Relaxed structures: Sr2AgGa

In Sr2AgGa, one Sr atom in 16 (next to 4 Ag and 3 Ga) was replaced by Na or Ba. All runs used one cell of 32 atoms, in which the atoms and the lattice relaxed.

Sr2AgGa (P21/m), relaxed in HSE06:
{"group": "P2_1/m", "cell": {"a": 6.213, "b": 4.727, "c": 9.214, "beta": 105.64}, "sites": [["Ag", "2e", 0.3336, 0.25, 0.7231], ["Ga", "2e", 0.1623, 0.75, 0.7791], ["Sr", "2e", 0.2091, 0.75, 0.4281], ["Sr", "2e", 0.2842, 0.25, 0.0705]]}

Na substituting for Sr (next to 4 Ag and 3 Ga) in Sr2AgGa (P21/m), 1 in 16, relaxed in r2SCAN:
32
Lattice="3.6495 0 8.869 -6.1281 9.2773 -0.068 -6.1281 -9.2773 -0.068" pbc="T T T"
Sr -4.574 -3.524 0.635
Sr -10.702 1.205 0.567
Sr -4.553 1.153 0.574
Sr -4.553 5.805 0.574
Ga -7.677 -3.464 1.849
Ga -1.512 -3.477 1.93
Ga -1.549 1.145 1.917
Ga -7.64 1.157 1.862
Ag -8.806 3.479 2.311
Ag -2.738 -1.17 2.438
Ag -8.866 -1.15 2.37
Ag -2.66 3.479 2.424
Na -5.95 -5.798 3.732
Sr -5.898 -1.129 3.732
Sr -5.869 3.479 3.719
Sr 0.23 -1.191 3.8
Sr -8.904 1.217 4.919
Sr -2.776 -3.536 4.987
Sr -2.657 1.192 4.994
Sr -2.657 5.766 4.994
Ag -5.874 -3.475 6.329
Ag -5.891 1.168 6.318
Ag 0.238 -3.487 6.386
Ag 0.254 1.156 6.397
Ga -7.081 -1.142 6.81
Ga -7.093 3.479 6.793
Ga -0.927 3.479 6.823
Ga -0.953 -1.178 6.878
Sr -4.042 3.479 8.124
Sr -4.058 -5.798 8.17
Sr -4.049 -1.15 8.151
Sr 2.079 -1.169 8.219

Na substituting for Sr (next to 4 Ag and 3 Ga) in Sr2AgGa (P21/m), 1 in 16, relaxed in PBEsol:
32
Lattice="3.5868 0 8.7177 -6.1155 9.0836 -0.0288 -6.1155 -9.0836 -0.0288" pbc="T T T"
Sr -4.547 1.129 0.602
Sr -10.679 1.177 0.628
Sr -4.547 5.683 0.602
Sr -4.564 -3.448 0.656
Ga -7.652 -3.401 1.863
Ga -1.508 -3.4 1.902
Ga -7.623 1.129 1.873
Ga -1.536 1.13 1.892
Ag -8.826 3.406 2.343
Ag -8.885 -1.131 2.401
Ag -2.769 -1.14 2.43
Ag -2.713 3.406 2.41
Na -5.932 -5.677 3.71
Sr 0.213 -1.16 3.75
Sr -5.902 -1.111 3.721
Sr -5.877 3.406 3.707
Sr -2.804 -3.456 4.93
Sr -8.919 1.185 4.901
Sr -2.705 1.161 4.937
Sr -2.705 5.651 4.937
Ag -5.883 -3.401 6.259
Ag 0.224 -3.414 6.283
Ag -5.891 1.143 6.254
Ag 0.233 1.13 6.288
Ga -0.981 3.406 6.733
Ga -1.01 -1.153 6.799
Ga -7.125 -1.118 6.77
Ga -7.136 3.406 6.75
Sr -4.087 3.406 8.031
Sr -4.1 -5.677 8.066
Sr -4.094 -1.129 8.054
Sr 2.022 -1.142 8.082

Na substituting for Sr (next to 4 Ag and 3 Ga) in Sr2AgGa (P21/m), 1 in 16, relaxed in HSE06:
32
Lattice="3.6825 0 8.9453 -6.2183 9.3365 -0.0543 -6.2183 -9.3365 -0.0543" pbc="T T T"
Sr -4.646 -3.541 0.642
Sr -10.864 1.207 0.588
Sr -4.624 1.165 0.585
Sr -4.624 5.837 0.585
Ga -7.791 -3.483 1.884
Ga -1.545 -3.502 1.946
Ga -1.573 1.148 1.938
Ga -7.763 1.168 1.891
Ag -9.012 -1.156 2.413
Ag -8.963 3.501 2.358
Ag -2.794 -1.178 2.468
Ag -2.708 3.501 2.454
Na -6.057 -5.835 3.784
Sr 0.212 -1.203 3.831
Sr -6.006 -1.131 3.777
Sr -5.982 3.501 3.765
Sr -2.81 -3.555 5.045
Sr -9.028 1.221 4.991
Sr -2.697 1.202 5.052
Sr -2.697 5.801 5.052
Ag -5.965 -3.504 6.396
Ag 0.235 -3.508 6.448
Ag -5.984 1.174 6.394
Ag 0.253 1.17 6.45
Ga -7.195 -1.154 6.895
Ga -0.977 -1.18 6.949
Ga -7.214 3.501 6.878
Ga -0.965 3.501 6.909
Sr -4.123 -1.158 8.242
Sr -4.122 3.501 8.219
Sr -4.136 -5.835 8.261
Sr 2.096 -1.176 8.297

Ba substituting for Sr (next to 4 Ag and 3 Ga) in Sr2AgGa (P21/m), 1 in 16, relaxed in r2SCAN:
32
Lattice="3.6325 0 8.7856 -6.085 9.5568 -0.074 -6.085 -9.5568 -0.074" pbc="T T T"
Sr -4.524 -3.56 0.53
Sr -10.609 1.171 0.456
Sr -4.546 1.201 0.561
Sr -4.546 5.967 0.561
Ga -7.656 -3.559 1.841
Ga -1.56 -3.574 1.935
Ga -7.645 1.185 1.861
Ga -1.571 1.17 1.915
Ag -8.794 -1.186 2.31
Ag -8.708 3.584 2.283
Ag -2.709 -1.203 2.384
Ag -2.718 3.584 2.372
Ba -5.761 -5.973 3.631
Sr -5.851 -1.183 3.655
Sr 0.234 -1.206 3.729
Sr -5.84 3.584 3.681
Sr -8.75 1.175 4.923
Sr -2.665 -3.564 4.996
Sr -2.678 1.188 4.975
Sr -2.678 5.979 4.975
Ag -5.838 1.199 6.249
Ag -5.847 -3.574 6.29
Ag 0.247 -3.588 6.323
Ag 0.238 1.185 6.364
Ga -6.994 -1.194 6.697
Ga -7.007 3.584 6.724
Ga -0.909 -1.195 6.77
Ga -0.911 3.584 6.826
Sr -4.019 -5.973 8.09
Sr -4.022 -1.194 8.079
Sr -4.025 3.584 8.066
Sr 2.063 -1.195 8.153

Ba substituting for Sr (next to 4 Ag and 3 Ga) in Sr2AgGa (P21/m), 1 in 16, relaxed in PBEsol:
32
Lattice="3.5562 0 8.6085 -6.0751 9.3594 -0.0238 -6.0751 -9.3594 -0.0238" pbc="T T T"
Sr -10.595 1.15 0.543
Sr -4.52 -3.49 0.567
Sr -4.541 1.174 0.594
Sr -4.541 5.845 0.594
Ga -7.64 -3.488 1.86
Ga -1.55 -3.502 1.904
Ga -1.565 1.148 1.884
Ga -7.625 1.162 1.881
Ag -8.818 -1.163 2.349
Ag -8.748 3.51 2.33
Ag -2.743 -1.177 2.373
Ag -2.751 3.51 2.36
Ba -5.786 -5.85 3.622
Sr -5.862 -1.162 3.649
Sr 0.213 -1.178 3.673
Sr -5.855 3.51 3.671
Sr -2.714 -3.493 4.925
Sr -8.789 1.153 4.901
Sr -2.725 1.167 4.907
Sr -2.725 5.853 4.907
Ag -5.866 -3.5 6.221
Ag 0.215 -3.513 6.206
Ag -5.86 1.173 6.182
Ag 0.209 1.16 6.245
Ga -7.056 -1.17 6.655
Ga -0.981 -1.169 6.678
Ga -7.068 3.51 6.675
Ga -0.979 3.51 6.721
Sr -4.074 -5.85 7.977
Sr -4.079 -1.166 7.97
Sr 1.996 -1.173 7.993
Sr -4.083 3.51 7.958

Ba substituting for Sr (next to 4 Ag and 3 Ga) in Sr2AgGa (P21/m), 1 in 16, relaxed in HSE06:
32
Lattice="3.6691 0 8.8568 -6.157 9.6446 -0.0702 -6.157 -9.6446 -0.0702" pbc="T T T"
Sr -4.581 -3.595 0.535
Sr -10.738 1.184 0.465
Sr -4.604 1.212 0.565
Sr -4.604 6.022 0.565
Ga -7.755 -3.595 1.865
Ga -1.587 -3.608 1.95
Ga -7.744 1.196 1.879
Ga -1.598 1.184 1.935
Ag -8.898 -1.199 2.33
Ag -8.817 3.617 2.309
Ag -2.741 -1.212 2.401
Ag -2.752 3.617 2.391
Ba -5.852 -6.028 3.666
Sr -5.935 -1.198 3.685
Sr -5.924 3.617 3.711
Sr 0.222 -1.213 3.755
Sr -2.689 -3.593 5.041
Sr -8.846 1.182 4.971
Sr -2.704 1.196 5.024
Sr -2.704 6.037 5.024
Ag -5.922 -3.607 6.349
Ag -5.914 1.209 6.309
Ag 0.243 -3.62 6.379
Ag 0.235 1.196 6.42
Ga -7.072 -1.204 6.759
Ga -0.915 -1.207 6.829
Ga -7.082 3.617 6.782
Ga -0.916 3.617 6.882
Sr -4.071 3.617 8.143
Sr -4.066 -6.028 8.161
Sr -4.071 -1.206 8.156
Sr 2.086 -1.205 8.226
